Orthorhombic MnFeCoNi5 from first principles

MnFeCoNi5 was modelled from MnPtPdNi5 (Pmmm; itself made from MnNi3 by substitution) by replacing Pd by Co, then replacing Pt by Fe.

Method
Structure relaxed by PBEsol in the program VASP. Also run on that structure: r2SCAN (VASP). Relaxed separately: the machine-learned potential SevenNet-0.

Computing times, on virtual CPUs of a shared server
Method | k-points | One run
PBEsol (VASP) | 10×7×7 | 2.5 min on 8 CPUs
r2SCAN (VASP) | 10×7×7 | 5.5 min on 8 CPUs
SevenNet-0 | n/a | under 1 s on 1 CPU
One run is the wall time to compute the 8-atom cell from scratch, at fixed geometry with those k-points, plus any analysis of its bands, orbitals and charges, which differs between methods.

The density of states is a broadened average over interpolated bands, and can be 20% or more from the value at the Fermi level itself. The formation energy's elemental references include antiferromagnetic fcc Mn. The spins were started parallel, and another order may lie lower.

Structure
The crystal is orthorhombic (Pmmm). Its primitive cell in POSCAR format:
MnFeCoNi5
1.0
3.5357 0 0
0 4.9148 0
0 0 4.9164
Mn Ni Co Fe
1 5 1 1
Direct
0 0.5 0.5
0.5 0.2476 0.7516
0.5 0.2476 0.2484
0 0 0.5
0.5 0.7524 0.2484
0.5 0.7524 0.7516
0 0.5 0
0 0 0

Properties
Property | PBEsol | SevenNet-0 | r2SCAN
Formation energy (eV/atom) | −0.065 | −0.028 | n/a
Spin moment per atom (μB) | 1.27 | n/a | 1.41
Volume per atom (Å³) | 10.68 | 11.11 | n/a
Bulk modulus (GPa) | n/a | 153 | n/a
Density of states at E_F (states/eV per atom) | 0.81 | n/a | 0.45

It has no band gap in PBEsol, and the states at the Fermi level are mainly Ni d and Co d.

Stability
At 0 K, SevenNet-0 finds no imaginary vibration in a supercell of 64 atoms.